Relaxed structures: Sc3HfSn2C2

Films of Sc3HfSn2C2 with (11-20) faces were cut to different thicknesses. Each has the bulk's composition, and bare surfaces. The in-plane lattice was held at the bulk's, and all atoms relaxed.

Sc3HfSn2C2 (P3m1), relaxed in PBEsol:
{"group": "P3m1", "cell": {"a": 3.327, "c": 14.621}, "sites": [["C", "1c", "2/3", "1/3", 0.4191], ["C", "1c", "2/3", "1/3", 0.9136], ["Hf", "1b", "1/3", "2/3", 0.8343], ["Sc", "1a", 0, 0, 0.3363], ["Sc", "1a", 0, 0, 0.9999], ["Sc", "1b", "1/3", "2/3", 0.5006], ["Sn", "1a", 0, 0, 0.6699], ["Sn", "1b", "1/3", "2/3", 0.1669]]}

The (11-20) surface of Sc3HfSn2C2 (P3m1), 5.0 Å film, relaxed in r2SCAN:
24
Lattice="14.6789 0 0 0 5.8246 0 0 0 16.3261" pbc="T T F"
Sc 14.659 3.135 6.546
Sc 7.34 0.735 6.581
Sn 12.245 1.301 6.628
Sn 4.862 2.548 6.622
Sc 9.76 3.106 6.571
C 1.277 4.86 6.632
Hf 2.402 0.822 6.694
C 8.558 4.838 6.654
Sc 9.812 0.027 8.163
Sc 14.565 0.048 8.163
C 8.556 1.924 8.163
C 1.187 2.004 8.163
Sc 7.29 3.812 8.163
Hf 2.439 3.909 8.163
Sn 12.223 3.973 8.163
Sn 4.888 5.683 8.163
Hf 2.402 0.822 9.632
Sc 7.34 0.735 9.745
Sn 12.245 1.301 9.698
Sn 4.862 2.548 9.704
C 8.558 4.838 9.672
C 1.277 4.86 9.694
Sc 9.76 3.106 9.755
Sc 14.659 3.135 9.78

The (11-20) surface of Sc3HfSn2C2 (P3m1), 5.0 Å film, relaxed in PBEsol:
24
Lattice="14.6213 0 0 0 5.7624 0 0 0 16.3261" pbc="T T F"
Sc 7.303 0.754 6.6
Sn 4.843 2.557 6.638
Sc 9.724 3.059 6.59
Sc 14.616 3.072 6.559
C 1.273 4.807 6.643
Hf 2.38 0.832 6.675
Sn 12.197 1.251 6.651
C 8.521 4.792 6.673
Sc 9.767 0.024 8.163
Sc 14.528 0.028 8.163
C 8.518 1.909 8.163
C 1.194 1.962 8.163
Sc 7.258 3.786 8.163
Hf 2.437 3.859 8.163
Sn 12.178 3.939 8.163
Sn 4.853 5.633 8.163
Hf 2.38 0.832 9.651
Sc 7.303 0.754 9.727
Sn 12.197 1.251 9.675
Sn 4.843 2.557 9.688
Sc 9.724 3.059 9.736
C 1.273 4.807 9.683
C 8.521 4.792 9.653
Sc 14.616 3.072 9.767

The (11-20) surface of Sc3HfSn2C2 (P3m1), 6.7 Å film, relaxed in r2SCAN:
32
Lattice="14.6789 0 0 0 5.8246 0 0 0 17.9891" pbc="T T F"
Sc 0.029 3.081 6.541
Hf 2.407 0.799 6.638
Sc 7.339 0.78 6.558
Sc 9.745 3.111 6.571
C 1.259 4.859 6.701
Sn 12.237 1.295 6.78
Sn 4.844 2.58 6.761
C 8.532 4.855 6.771
Sn 4.864 5.62 7.908
C 8.535 1.943 7.977
Sn 12.23 4.077 7.982
C 1.252 1.935 8.051
Sc 14.63 0.018 8.189
Sc 9.789 0.07 8.16
Sc 7.287 3.815 8.168
Hf 2.454 3.875 8.167
Sc 7.287 0.903 9.821
Hf 2.454 0.963 9.822
Sc 14.63 2.93 9.8
Sc 9.789 2.982 9.829
C 1.252 4.847 9.938
Sn 12.23 1.165 10.007
C 8.535 4.855 10.013
Sn 4.864 2.707 10.081
C 8.532 1.943 11.218
Sn 12.237 4.207 11.209
Sn 4.844 5.492 11.228
C 1.259 1.947 11.288
Sc 0.029 0.169 11.448
Sc 9.745 0.198 11.418
Hf 2.407 3.711 11.351
Sc 7.339 3.693 11.432

The (11-20) surface of Sc3HfSn2C2 (P3m1), 6.7 Å film, relaxed in PBEsol:
32
Lattice="14.6213 0 0 0 5.7624 0 0 0 17.9891" pbc="T T F"
Hf 2.395 0.803 6.648
Sc 7.312 0.785 6.581
Sc 0.027 3.029 6.568
Sc 9.71 3.067 6.593
C 1.249 4.808 6.699
Sn 12.182 1.259 6.818
Sn 4.835 2.583 6.812
C 8.499 4.805 6.789
C 8.503 1.923 7.993
Sn 12.182 4.031 8.003
Sn 4.845 5.565 7.951
C 1.24 1.911 8.071
Sc 14.578 0.008 8.197
Sc 9.752 0.06 8.183
Hf 2.434 3.836 8.178
Sc 7.266 3.785 8.191
Sc 7.266 0.904 9.799
Hf 2.434 0.954 9.811
Sc 9.752 2.941 9.806
Sc 14.578 2.89 9.792
C 1.24 4.792 9.919
Sn 12.182 1.15 9.986
Sn 4.845 2.684 10.038
C 8.503 4.804 9.996
C 8.499 1.924 11.2
Sn 12.182 4.14 11.171
Sn 4.835 5.465 11.177
C 1.249 1.926 11.29
Hf 2.395 3.684 11.342
Sc 0.027 0.148 11.421
Sc 9.71 0.186 11.396
Sc 7.312 3.666 11.408

The (11-20) surface of Sc3HfSn2C2 (P3m1), 8.3 Å film, relaxed in r2SCAN:
40
Lattice="14.6789 0 0 0 5.8246 0 0 0 19.6522" pbc="T T F"
Sc 7.318 0.789 6.521
Sn 4.815 2.638 6.473
Sc 0.035 3.08 6.532
Hf 2.429 0.779 6.597
Sn 12.247 1.302 6.561
Sc 9.749 3.103 6.551
C 1.26 4.858 6.686
C 8.539 4.859 6.668
C 8.519 1.944 8.044
Sn 4.855 5.751 7.966
Sc 9.774 0.036 8.121
C 1.285 1.93 8.057
Sc 7.272 3.861 8.101
Sc 14.637 0.02 8.179
Hf 2.471 3.87 8.167
Sn 12.235 3.908 8.167
Hf 2.469 0.939 9.826
Sc 7.301 0.918 9.826
Sn 12.201 1.107 9.826
Sn 4.872 2.813 9.826
Sc 0.029 2.899 9.826
Sc 9.693 2.953 9.826
C 1.291 4.838 9.826
C 8.505 4.857 9.826
Sc 9.774 0.036 11.531
Sc 14.637 0.02 11.473
Hf 2.471 3.87 11.485
Sn 12.235 3.908 11.485
C 1.285 1.93 11.595
C 8.519 1.944 11.608
Sc 7.272 3.861 11.552
Sn 4.855 5.751 11.686
C 1.26 4.858 12.966
C 8.539 4.859 12.985
Hf 2.429 0.779 13.055
Sc 7.318 0.789 13.131
Sn 12.247 1.302 13.092
Sc 0.035 3.08 13.12
Sc 9.749 3.103 13.101
Sn 4.815 2.638 13.179

The (11-20) surface of Sc3HfSn2C2 (P3m1), 8.3 Å film, relaxed in PBEsol:
40
Lattice="14.6213 0 0 0 5.7624 0 0 0 19.6522" pbc="T T F"
Hf 2.425 0.785 6.629
Sc 7.284 0.793 6.556
Sn 12.192 1.237 6.643
Sn 4.809 2.64 6.551
Sc 0.038 3.032 6.564
Sc 9.708 3.058 6.58
C 1.255 4.806 6.693
C 8.5 4.807 6.692
Sn 4.841 5.681 8.014
Sc 9.722 0.029 8.148
C 1.27 1.911 8.083
C 8.488 1.924 8.061
Sc 7.253 3.824 8.133
Sc 14.597 0.013 8.197
Hf 2.452 3.831 8.184
Sn 12.185 3.909 8.162
Hf 2.459 0.934 9.826
Sc 7.272 0.925 9.826
Sn 12.154 1.053 9.826
Sn 4.855 2.809 9.826
Sc 0.017 2.864 9.826
Sc 9.673 2.91 9.826
C 1.273 4.785 9.826
C 8.476 4.803 9.826
Sc 9.722 0.029 11.504
Sc 14.597 0.013 11.455
Hf 2.452 3.831 11.468
Sc 7.253 3.824 11.52
Sn 12.185 3.909 11.49
C 1.27 1.911 11.569
C 8.488 1.924 11.591
Sn 4.841 5.681 11.639
Hf 2.425 0.785 13.023
Sn 12.192 1.237 13.009
C 1.255 4.806 12.959
C 8.5 4.807 12.961
Sc 7.284 0.793 13.096
Sn 4.809 2.64 13.101
Sc 0.038 3.032 13.088
Sc 9.708 3.058 13.073
